Zn7Sn3 (C2/m)

This crystal was built from In7Sn3 (C2/m) by replacing In by Pb, then replacing Pb by Zn.

The geometry is from PBEsol (our DFT code, 420 eV cutoff) under symmetry constraints. Values from the hybrid HSE06 (our DFT code), the machine-learned potential PET-OMat-S and r2SCAN (our DFT code) follow a separate relaxation.

Computing times, on virtual CPUs of a shared AMD EPYC server
Method | k-points | One run
PBEsol (our DFT code) | 7×7×5 | 51 s on 1 CPU
r2SCAN (our DFT code) | 7×7×5 | 58 s on 1 CPU
HSE06 (our DFT code) | 7×7×5 | 60 s on 8 CPUs
PET-OMat-S | n/a | under 1 s on 1 CPU
One run is the wall time to compute the 10-atom cell from scratch, at fixed geometry with those k-points, plus any analysis of its bands, orbitals and charges, which differs between methods.

The cell's proportions changed by 39% as it relaxed. A machine-learned potential finds that this structure, once disturbed, distorts and gains at least 19 meV per atom. HSE06 tends to make a metal's bands too wide and its moments too large, so a GGA is often nearer to measurement. The density of states is a broadened average over interpolated bands, and can be 20% or more from the value at the Fermi level itself.

The crystal is monoclinic (C2/m). Its primitive cell in extended XYZ format, in Å:
10
Lattice="1.963 6.9974 -0.8987 -1.963 6.9974 -0.8987 0 -1.8638 7.021" pbc="T T T"
Zn 0 0 0
Zn 0 1.797 3.457
Zn 0 10.335 1.767
Zn 0 4.284 4.251
Zn 0 7.847 0.972
Zn 0 5.497 0.247
Zn 0 6.634 4.976
Sn 0 -0.932 3.51
Sn 0 2.756 0.658
Sn 0 9.375 4.565

Method | Formation energy (eV/atom) | Volume per atom (Å³) | Density of states at E_F (states/eV per atom) | Highest phonon at Γ (cm⁻¹)
PBEsol | 0.108 | 18.63 | 0.34 | 211
HSE06 | 0.133 | 19.67 | 0.30 | n/a
PET-OMat-S | 0.090 | 20.00 | n/a | 193
r2SCAN | 0.158 | 19.42 | 0.30 | 221

It has no band gap in PBEsol, and the states at the Fermi level are mainly Sn p, Zn s and Zn p. It has none in HSE06 either. BEEF-vdW in the program VASP has no result, as its relaxation didn't settle in 14 steps.

At 0 K, PBEsol finds almost no stiffness against one strain. In PBEsol it is unstable against its elements.